Relaxed structures: MgZn4O5

The amount of Fe in MgZn4O5 was varied, by putting it in place of one Zn atom (site 2 of 2) in cells of 20 and 10 atoms. In each cell the atoms and the lattice relaxed.

MgZn4O5 (Imm2), relaxed in LDA+U (SIESTA):
{"group": "Imm2", "cell": {"a": 3.198, "b": 15.915, "c": 4.483}, "sites": [["Mg", "2a", 0, 0, 0.9972], ["O", "2b", 0, 0.5, 0.249], ["O", "4d", 0, 0.1005, 0.2503], ["O", "4d", 0, 0.3, 0.2519], ["Zn", "4d", 0, 0.2004, 0.0005], ["Zn", "4d", 0, 0.3996, 0.9992]]}

Fe substituting for Zn (site 2 of 2) in MgZn4O5 (Imm2), 12.5% Fe, spin-polarized, relaxed in PBEsol (VASP):
20
Lattice="-3.2363 -0.0005 4.5534 -3.2363 -0.0001 -4.5534 1.6173 -8.0745 2.277" pbc="T T T"
O -3.235 -1.6 -3.419
Fe -1.618 -4.843 -2.266
O -1.619 -6.449 -1.151
O -1.617 -3.25 -1.137
O -1.617 -0.002 -1.13
Zn -3.247 -6.47 -0.003
Zn -3.245 -3.222 0.011
Zn 0.008 -3.22 0.014
Mg -3.237 -0.004 -0.023
O -3.238 -8.07 1.146
O -3.237 -1.605 1.131
O -3.254 -4.849 1.15
O 0.016 -4.849 1.151
Zn -1.619 -4.844 2.292
Zn -4.852 -1.612 2.272
Zn -1.62 -1.611 2.273
O -1.619 -6.474 3.402
O -1.619 -3.229 3.417
Mg -3.236 -0.003 4.534
Zn -3.227 -6.471 4.551

Fe substituting for Zn (site 2 of 2) in MgZn4O5 (Imm2), 12.5% Fe, spin-polarized, relaxed in LDA+U (SIESTA):
20
Lattice="-3.2211 0.0004 4.4377 -3.2209 -0.0007 -4.4376 1.61 -8.0311 2.2178" pbc="T T T"
O -3.225 -1.625 -3.329
Fe -1.61 -4.806 -2.213
O -1.613 -6.45 -1.126
O -1.612 -3.179 -1.11
O -4.827 -0.004 -1.114
Zn -3.215 -6.425 -0.001
Zn -0.008 -6.418 -0.007
Zn -3.217 -3.212 0.008
Zn -0.004 -3.222 0.002
O -0.005 -8.023 1.1
O -3.196 -4.819 1.114
O -0.026 -4.821 1.115
O -3.217 -1.61 1.112
Mg -1.609 -8.028 2.209
Zn -1.61 -4.813 2.244
Zn -4.834 -1.589 2.202
Zn -1.608 -1.615 2.218
O -1.61 -6.42 3.339
O -1.609 -3.21 3.346
Mg -3.223 -0.026 4.413

Fe substituting for Zn (site 2 of 2) in MgZn4O5 (Imm2), 25% Fe, spin-polarized, relaxed in PBEsol (VASP):
10
Lattice="3.1773 0 0 0 -0.0007 4.606 -1.5887 -8.1199 2.3043" pbc="T T T"
O 0 -1.615 1.111
Zn 1.589 -1.603 2.281
Fe 1.589 -4.87 2.445
O 1.589 -6.532 3.418
O 1.589 -3.22 3.436
Zn 0 -6.486 4.623
Zn 0 -3.263 4.641
Mg 0 -0.021 4.565
O 0 -8.115 5.732
O 0 -4.879 5.754

Fe substituting for Zn (site 2 of 2) in MgZn4O5 (Imm2), 25% Fe, spin-polarized, relaxed in LDA+U (SIESTA):
10
Lattice="3.184 0 0 0 0.0017 4.4814 -1.592 -8.0864 2.2377" pbc="T T T"
O 0 -1.631 1.098
Zn 1.592 -1.593 2.218
Fe 1.592 -4.839 2.355
O 1.592 -6.516 3.338
O 1.592 -3.175 3.357
Mg 0 -0.028 4.449
Zn 0 -6.457 4.489
Zn 0 -3.248 4.503
O 0 -8.081 5.569
O 0 -4.855 5.58
